Relaxed structures: Ag2AlFeCl6I2

In Ag2AlFeCl6I2, the spins of the Fe atoms were started parallel, alternating in sign from one plane of Fe to the next, or absent. Indices refer to the conventional cell of the ordered crystal (P1). The atoms, the lattice and the sizes of the moments relaxed in each state.

Ag2AlFeCl6I2 (P1), spins ferromagnetic, relaxed in r2SCAN (VASP):
24
Lattice="5.8442 -0.0828 -0.0168 -0.4011 6.0089 -0.0323 -0.2432 -1.6679 21.6648" pbc="T T T"
Cl 3.764 4.579 1.37
Cl 1.733 1.176 1.501
Al 2.94 -0.185 2.648
Cl 4.193 0.962 3.971
I 0.943 4.359 3.959
Ag 2.616 2.615 5.258
Cl 0.98 1.181 6.812
Cl 4.394 3.694 6.896
Al -0.241 2.421 8.065
I 4.006 0.867 9.386
Cl 1.011 3.57 9.384
Ag 5.681 -0.863 10.708
Cl 3.719 3.67 12.188
Cl 1.592 0.299 12.32
Fe 2.847 -1.079 13.496
I 0.843 3.437 14.783
Cl 4.109 0.082 14.893
Ag 2.538 1.73 16.099
Cl 0.931 0.305 17.629
Cl 4.241 2.879 17.714
Fe -0.343 1.576 18.893
I 3.9 0.008 20.203
Cl 0.917 2.733 20.297
Ag 5.594 -1.707 21.497

Ag2AlFeCl6I2 (P1), spins ferromagnetic, relaxed in PBEsol (GPAW):
24
Lattice="5.7867 -0.0084 -0.0097 -0.3217 5.9399 -0.023 -0.2357 -1.6196 21.3476" pbc="T T T"
Cl 3.83 4.552 1.339
Cl 1.7 1.223 1.43
Al 2.902 -0.141 2.604
Cl 4.155 1.022 3.928
I 0.976 4.33 3.908
Ag 2.614 2.618 5.239
Cl 1.047 1.158 6.713
Cl 4.378 3.747 6.759
Al -0.2 2.409 7.954
I 3.984 0.936 9.282
Cl 1.056 3.585 9.262
Ag 5.629 -0.77 10.624
Cl 3.805 3.68 12.022
Cl 1.585 0.356 12.103
Fe 2.825 -1.011 13.303
I 0.9 3.43 14.562
Cl 4.072 0.153 14.705
Ag 2.56 1.769 15.927
Cl 0.996 0.328 17.354
Cl 4.239 2.957 17.423
Fe -0.305 1.58 18.609
I 3.881 0.065 19.874
Cl 0.935 2.723 20.034
Ag 5.539 -1.591 21.231

Ag2AlFeCl6I2 (P1), spins alternating (010) planes, relaxed in r2SCAN (VASP):
24
Lattice="-0.0772 5.8458 0.0692 0.4815 0.4111 5.9745 21.7484 -0.0103 0.017" pbc="T T T"
Ag 0.142 0.012 0.03
Ag 10.977 0.042 0.05
Fe 8.158 2.842 0.049
Al 19.049 2.866 0.11
Cl 6.871 1.57 1.321
Cl 9.425 4.114 1.327
Cl 17.832 1.603 1.359
Cl 20.286 4.088 1.377
I 1.565 1.722 1.623
I 12.42 1.728 1.669
Cl 4.113 4.711 1.731
Cl 14.97 4.782 1.774
Ag 5.759 3.134 3.037
Ag 16.643 3.173 3.088
Fe 2.929 5.981 3.08
Al 13.805 5.995 3.105
Cl 4.273 1.397 4.298
Cl 15.125 1.373 4.295
Cl 1.623 4.714 4.34
Cl 12.591 4.733 4.356
I 7.184 4.834 4.643
Cl 9.822 1.988 4.667
I 18.061 4.856 4.727
Cl 20.689 2.062 4.75

Ag2AlFeCl6I2 (P1), spins alternating (010) planes, relaxed in PBEsol (GPAW):
24
Lattice="-0.0722 5.7789 0 0.4699 0.3366 5.9109 21.4405 0.0043 -0.0015" pbc="T T T"
Ag 0.107 0.017 0.03
Ag 10.762 0.048 0.042
Fe 8.043 2.811 0.009
Al 18.789 2.858 0.059
Cl 6.751 1.554 1.281
Cl 17.572 1.594 1.324
Cl 9.331 4.07 1.274
Cl 20.051 4.074 1.328
I 1.583 1.697 1.555
I 12.215 1.708 1.637
Cl 4.08 4.588 1.643
Cl 14.762 4.666 1.657
Ag 5.632 3.056 2.973
Ag 16.363 3.126 3.005
Fe 2.897 5.883 2.968
Al 13.606 5.903 2.997
Cl 14.95 1.348 4.247
Cl 1.569 4.637 4.216
Cl 4.263 1.336 4.253
Cl 12.405 4.636 4.273
I 7.082 4.728 4.54
Cl 9.677 1.858 4.572
Cl 20.415 1.956 4.633
I 17.805 4.782 4.606

Ag2AlFeCl6I2 (P1), no spin, relaxed in r2SCAN (VASP):
24
Lattice="5.8845 -0.091 -0.0012 -0.4113 5.9978 -0.0283 -0.1787 -1.6538 20.6925" pbc="T T T"
Cl 3.832 4.578 1.165
Cl 1.768 1.158 1.303
Al 2.996 -0.195 2.439
I 0.987 4.33 3.742
Cl 4.241 0.955 3.765
Ag 2.647 2.591 5.062
Cl 1.009 1.162 6.604
Cl 4.45 3.646 6.678
Al -0.241 2.383 7.849
I 4.016 0.783 9.108
Cl 0.957 3.539 9.207
Ag 5.591 -0.914 10.594
Cl 1.509 0.39 11.995
Cl 3.806 3.434 11.976
Fe 2.897 -1.059 12.764
Cl 4.126 0.126 14.027
I 1.061 3.672 14.253
Ag 2.59 1.677 15.371
Cl 0.861 0.381 16.809
Cl 4.434 2.772 16.865
Fe -0.27 1.615 18.111
Cl 1.142 2.955 19.025
I 3.947 -0.021 19.061
Ag -0.149 -1.594 20.288

Ag2AlFeCl6I2 (P1), no spin, relaxed in PBEsol (GPAW):
24
Lattice="5.7975 -0.0333 0.0413 -0.3482 5.8997 -0.0346 -0.0428 -1.6427 20.3514" pbc="T T T"
Cl 3.89 4.486 1.148
Cl 1.756 1.184 1.222
Al 2.968 -0.164 2.405
Cl 4.212 1.011 3.727
I 1.009 4.279 3.701
Ag 2.644 2.577 5.046
Cl 1.088 1.14 6.544
Cl 4.407 3.675 6.584
Al -0.191 2.381 7.763
I 3.957 0.847 9.056
Cl 0.975 3.593 9.11
Ag 5.409 -0.815 10.628
Cl 1.522 0.421 11.765
Cl 3.965 3.319 11.947
Fe 2.952 -1.013 12.489
Cl 4.139 0.219 13.724
I 1.182 3.69 14.013
Ag 2.64 1.697 15.133
Cl 1.119 0.252 16.541
Cl 4.568 2.679 16.505
Fe -0.048 1.529 17.751
I 4.079 -0.049 18.701
Cl 1.327 2.843 18.729
Ag -0.337 4.273 19.939
